Triclinic Sb2SnSe5 from first principles

The starting structure is a calculated one from the Alexandria database (agm005878367).

How was it computed?
Structure relaxed by r2SCAN+D3(BJ) in our DFT code. Also run on that structure: G0W0@HSE06 (VASP).

Computing times, on virtual CPUs of a shared AMD EPYC server
Method | k-points | One run
r2SCAN+D3(BJ) (our DFT code) | 4×5×4 | 2 min on 1 CPU
r2SCAN+D3(BJ) (VASP) | 4×5×4 | not given
GLLB-SC (GPAW) | 4×5×4 | not given
SCAN+rVV10 (VASP) | 4×5×4 | not given
HISS (our DFT code) | 2×3×2 | 76 s on 1 CPU
HSE06+D3(BJ) (VASP) | 2×3×2 | not given
G0W0@HSE06 (VASP) | 2×2×2 | not given
evGW@r2SCAN (VASP) | 2×2×2 | not given
One run is the wall time to compute the 8-atom cell from scratch, at fixed geometry with those k-points, plus any analysis of its bands, orbitals and charges, which differs between methods.

The G0W0@HSE06 k-mesh misses a band edge, which was reached by a step of 0.09 eV along the r2SCAN+D3(BJ) bands. Spin-orbit coupling is left out of the properties listed below, though the crystal holds Sb.

Where are the atoms?
data_Sb2SnSe5
_symmetry_space_group_name_H-M 'P1'
_symmetry_Int_Tables_number 1
_cell_length_a 6.546
_cell_length_b 6.846
_cell_length_c 7.013
_cell_angle_alpha 75.07
_cell_angle_beta 63.46
_cell_angle_gamma 74.28
loop_
_atom_site_label
_atom_site_fract_x
_atom_site_fract_y
_atom_site_fract_z
Se1 0.5219 0.6649 0.7031
Se2 0.9671 0.6365 0.1912
Se3 0.6305 0.1932 0.2883
Se4 0.3331 0.146 0.9573
Se5 0.9841 0.0663 0.6306
Sn1 0.9871 0.007 0.0047
Sb1 0.4079 0.8933 0.3896
Sb2 0.1597 0.5116 0.8191

What does the calculation predict?
Band gap (eV): r2SCAN+D3(BJ) gives 1.58, G0W0@HSE06 gives 2.54
Formation energy (eV/atom): r2SCAN+D3(BJ) gives −0.242
Volume per atom (Å³): r2SCAN+D3(BJ) gives 33.40

In r2SCAN+D3(BJ) the gap is indirect; the valence edge is mainly Se p; the conduction edge is mainly Se p and Sn s. evGW@r2SCAN tends to overestimate gaps. The self-consistent evGW@r2SCAN in the program VASP gives a band gap of 2.61 eV. rVV10 in our DFT code disagrees on the band gap, giving 0.87 eV.

What is known of its stability?
At 0 K, r2SCAN+D3(BJ) finds no imaginary vibration at the zone centre, though the machine-learned potential SevenNet-l3i5+D3(BJ) finds a vibration that is very soft or unstable.